Relaxed structures: TiNbCu2

Hydrostatic pressure was applied to TiNbCu2. The atoms and the lattice relaxed at each pressure.

TiNbCu2 (Pmm2), at 2 GPa, relaxed in PBE (VASP):
{"group": "Pmm2", "cell": {"a": 2.72, "b": 4.639, "c": 4.662}, "sites": [["Cu", "1b", 0, 0.5, 0.1669], ["Cu", "1d", 0.5, 0.5, 0.6711], ["Nb", "1c", 0.5, 0, 0.3299], ["Ti", "1a", 0, 0, 0.8321]]}

TiNbCu2 (Pmm2), at 4 GPa, relaxed in PBE (VASP):
{"group": "Pmm2", "cell": {"a": 2.708, "b": 4.618, "c": 4.639}, "sites": [["Cu", "1b", 0, 0.5, 0.1669], ["Cu", "1d", 0.5, 0.5, 0.6712], ["Nb", "1c", 0.5, 0, 0.3298], ["Ti", "1a", 0, 0, 0.8321]]}

TiNbCu2 (Pmm2), at 8 GPa, relaxed in PBE (VASP):
{"group": "Pmm2", "cell": {"a": 2.688, "b": 4.579, "c": 4.594}, "sites": [["Cu", "1b", 0, 0.5, 0.1669], ["Cu", "1d", 0.5, 0.5, 0.6718], ["Nb", "1c", 0.5, 0, 0.3295], ["Ti", "1a", 0, 0, 0.8318]]}
